Relaxed structures: ZrAgAl

In ZrAgAl, every Al atom was replaced by Si, Zn or Ga. Each began in the structure of ZrAgAl, and the atoms and the lattice relaxed within its symmetry.

ZrAgAl (P-6m2), relaxed in r2SCAN-L (VASP):
{"group": "P-6m2", "cell": {"a": 4.528, "c": 3.157}, "sites": [["Ag", "1d", "1/3", "2/3", 0.5], ["Al", "1f", "2/3", "1/3", 0.5], ["Zr", "1a", 0, 0, 0]]}

ZrAgAl (P-6m2), relaxed in LDA (SIESTA):
{"group": "P-6m2", "cell": {"a": 4.462, "c": 3.091}, "sites": [["Ag", "1d", "1/3", "2/3", 0.5], ["Al", "1f", "2/3", "1/3", 0.5], ["Zr", "1a", 0, 0, 0]]}

ZrAgSi (P-6m2), unstable to distortion according to a learned potential, relaxed in PBEsol (our DFT code):
{"group": "P-6m2", "cell": {"a": 4.309, "c": 3.185}, "sites": [["Ag", "1d", "1/3", "2/3", 0.5], ["Si", "1f", "2/3", "1/3", 0.5], ["Zr", "1a", 0, 0, 0]]}

ZrAgSi (P-6m2), unstable to distortion according to a learned potential, relaxed in r2SCAN-L (VASP):
{"group": "P-6m2", "cell": {"a": 4.361, "c": 3.211}, "sites": [["Ag", "1d", "1/3", "2/3", 0.5], ["Si", "1f", "2/3", "1/3", 0.5], ["Zr", "1a", 0, 0, 0]]}

ZrAgSi (P-6m2), unstable to distortion according to a learned potential, relaxed in LDA (SIESTA):
{"group": "P-6m2", "cell": {"a": 4.303, "c": 3.142}, "sites": [["Ag", "1d", "1/3", "2/3", 0.5], ["Si", "1f", "2/3", "1/3", 0.5], ["Zr", "1a", 0, 0, 0]]}

ZrAgZn (P-6m2), relaxed in r2SCAN (our DFT code):
{"group": "P-6m2", "cell": {"a": 4.6, "c": 2.901}, "sites": [["Ag", "1d", "1/3", "2/3", 0.5], ["Zn", "1f", "2/3", "1/3", 0.5], ["Zr", "1a", 0, 0, 0]]}

ZrAgZn (P-6m2), relaxed in PBEsol (our DFT code):
{"group": "P-6m2", "cell": {"a": 4.557, "c": 2.871}, "sites": [["Ag", "1d", "1/3", "2/3", 0.5], ["Zn", "1f", "2/3", "1/3", 0.5], ["Zr", "1a", 0, 0, 0]]}

ZrAgZn (P-6m2), relaxed in r2SCAN-L (VASP):
{"group": "P-6m2", "cell": {"a": 4.623, "c": 2.908}, "sites": [["Ag", "1d", "1/3", "2/3", 0.5], ["Zn", "1f", "2/3", "1/3", 0.5], ["Zr", "1a", 0, 0, 0]]}

ZrAgGa (P-6m2), relaxed in PBEsol (our DFT code):
{"group": "P-6m2", "cell": {"a": 4.46, "c": 3.096}, "sites": [["Ag", "1d", "1/3", "2/3", 0.5], ["Ga", "1f", "2/3", "1/3", 0.5], ["Zr", "1a", 0, 0, 0]]}

ZrAgGa (P-6m2), relaxed in r2SCAN-L (VASP):
{"group": "P-6m2", "cell": {"a": 4.52, "c": 3.12}, "sites": [["Ag", "1d", "1/3", "2/3", 0.5], ["Ga", "1f", "2/3", "1/3", 0.5], ["Zr", "1a", 0, 0, 0]]}

ZrAgGa (P-6m2), relaxed in LDA (SIESTA):
{"group": "P-6m2", "cell": {"a": 4.445, "c": 3.045}, "sites": [["Ag", "1d", "1/3", "2/3", 0.5], ["Ga", "1f", "2/3", "1/3", 0.5], ["Zr", "1a", 0, 0, 0]]}

ZrAgGa (P-6m2), held on the lattice of ZrAgAl, relaxed in r2SCAN (our DFT code):
{"group": "P-6m2", "cell": {"a": 4.506, "c": 3.18}, "sites": [["Ag", "1d", "1/3", "2/3", 0.5], ["Ga", "1f", "2/3", "1/3", 0.5], ["Zr", "1a", 0, 0, 0]]}

ZrAgGa (P-6m2), held on the lattice of ZrAgAl, relaxed in PBEsol (our DFT code):
{"group": "P-6m2", "cell": {"a": 4.481, "c": 3.137}, "sites": [["Ag", "1d", "1/3", "2/3", 0.5], ["Ga", "1f", "2/3", "1/3", 0.5], ["Zr", "1a", 0, 0, 0]]}

ZrAgGa (P-6m2), held on the lattice of ZrAgAl, relaxed in r2SCAN-L (VASP):
{"group": "P-6m2", "cell": {"a": 4.528, "c": 3.157}, "sites": [["Ag", "1d", "1/3", "2/3", 0.5], ["Ga", "1f", "2/3", "1/3", 0.5], ["Zr", "1a", 0, 0, 0]]}

ZrAgGa (P-6m2), held on the lattice of ZrAgAl, relaxed in LDA (SIESTA):
{"group": "P-6m2", "cell": {"a": 4.462, "c": 3.091}, "sites": [["Ag", "1d", "1/3", "2/3", 0.5], ["Ga", "1f", "2/3", "1/3", 0.5], ["Zr", "1a", 0, 0, 0]]}
